Tetragonal Rb2NaLiTe2 from first principles

Rb2NaLiTe2 was built from Rb2NaLiS2 (P-4m2) by replacing S by Te.

Method
Structure relaxed by PBEsol in the program Quantum ESPRESSO. Also run on that structure: G0W0@HSE06 (VASP).

Computing times, on virtual CPUs of a shared Intel Xeon server
Method | k-points | One run
PBEsol (Quantum ESPRESSO) | 5×5×3 | 3.8 min on 1 CPU
r2SCAN (VASP) | 5×5×3 | not given
r2SCAN-L (VASP) | 5×5×3 | not given
HSE06 (VASP) | 3×3×2 | not given
DD-r2SCANH (VASP) | 3×3×2 | not given
G0W0@HSE06 (VASP) | 3×3×2 | not given
evGW@r2SCAN (VASP) | 3×3×2 | not given
G0W0+BSE (VASP) | 5×5×3 | not given
One run is the wall time to compute the 6-atom cell from scratch, at fixed geometry with those k-points, plus any analysis of its bands, orbitals and charges, which differs between methods. One run of DD-r2SCANH (VASP) leaves out the run for its permittivity. The time of a method with +BSE in its name includes its semilocal bands and screening, but not the run whose gap it borrows.

The G0W0@HSE06 gap is rough, as its basis and k-mesh aren't fully converged. Spin-orbit coupling is left out of the gap, though the crystal holds Te. A mobility here is the drift mobility that phonons alone allow, with no impurities, defects or alloy disorder; a Hall mobility can be 0.6 to 2 times that. It is from the Boltzmann equation at its own method's geometry, with bands fitted to a separate HSE06 run and spin–orbit coupling added. The phonons and couplings are PBEsol's, as the program for them takes no meta-GGA. The phonons are adjusted to match the speeds of sound and zone-centre vibrations of that method, and PBEsol's permittivity is lowered by a rule tuned to measured ones. In tests with r2SCAN the mobility was 0.7 to 1.2 times the highest measured one for the purest crystals (Si, Ge, GaAs and InP). Across 33 crystals this ratio was typically 1.3, as it was with PBEsol, and between 0.8 and 5 in four cases out of five. A change of under about 10% can be numerical.

Structure
The crystal is tetragonal (P-4m2). Its primitive cell in fractional coordinates:
a, b, c = 5.025, 5.025, 8.086 Å; α, β, γ = 90°, 90°, 90°
Li 0.5 0.5 0
Na 0 0 0
Te 0 0.5 0.7958
Te 0.5 0 0.2042
Rb 0 0.5 0.3396
Rb 0.5 0 0.6604

Stability
At 0 K, PBEsol finds no imaginary vibration at the zone centre.

Properties
Property | PBEsol | G0W0@HSE06
Band gap (eV) | 2.11 | 3.94
Formation energy (eV/atom) | −1.011 | n/a
Volume per atom (Å³) | 34.03 | n/a
Electron mobility at 300 K (mean over directions), in cm²/(V s) | 89.3 | n/a

In PBEsol the gap is nearly direct; the valence edge is mainly Te p; the conduction edge is mainly Rb s and Te s. evGW@r2SCAN tends to overestimate gaps. The self-consistent evGW@r2SCAN in the program VASP gives a band gap of 4.33 eV. Excitons were added by the Bethe-Salpeter equation (G0W0+BSE, in VASP), on r2SCAN bands moved rigidly to the gap of G0W0@HSE06. The equation's k-mesh and limited bands can put its refractive index 5% off, or 10% near the absorption edge. Too narrow a borrowed gap puts the excitons too low by as much, and an index too high. In G0W0+BSE, the mean refractive index at 589 nm is 2.21.